Relaxed structures: Pb3Te4

In Pb3Te4, every Pb atom was replaced by Si, Ge, Hf or Pt. Each began in the structure of Pb3Te4, and the atoms and the lattice relaxed within its symmetry.

Hf3Te4 (R-3m), unstable to distortion according to a learned potential, relaxed in rev-vdW-DF2 (VASP) (doubtful):
{"group": "R-3m", "cell": {"a": 3.787, "c": 44.577}, "sites": [["Hf", "3a", 0, 0, 0], ["Hf", "6c", 0, 0, 0.2438], ["Te", "6c", 0, 0, 0.1302], ["Te", "6c", 0, 0, 0.3778]]}

Pt3Te4 (R-3m), unstable to distortion according to a learned potential, relaxed in rev-vdW-DF2 (VASP):
{"group": "R-3m", "cell": {"a": 3.95, "c": 36.821}, "sites": [["Pt", "3a", 0, 0, 0], ["Pt", "6c", 0, 0, 0.2454], ["Te", "6c", 0, 0, 0.1263], ["Te", "6c", 0, 0, 0.3778]]}

Pt3Te4 (R-3m), held on the lattice of Pb3Te4, relaxed in rev-vdW-DF2 (VASP):
{"group": "R-3m", "cell": {"a": 4.478, "c": 41.486}, "sites": [["Pt", "3a", 0, 0, 0], ["Pt", "6c", 0, 0, 0.2679], ["Te", "6c", 0, 0, 0.0908], ["Te", "6c", 0, 0, 0.3658]]}
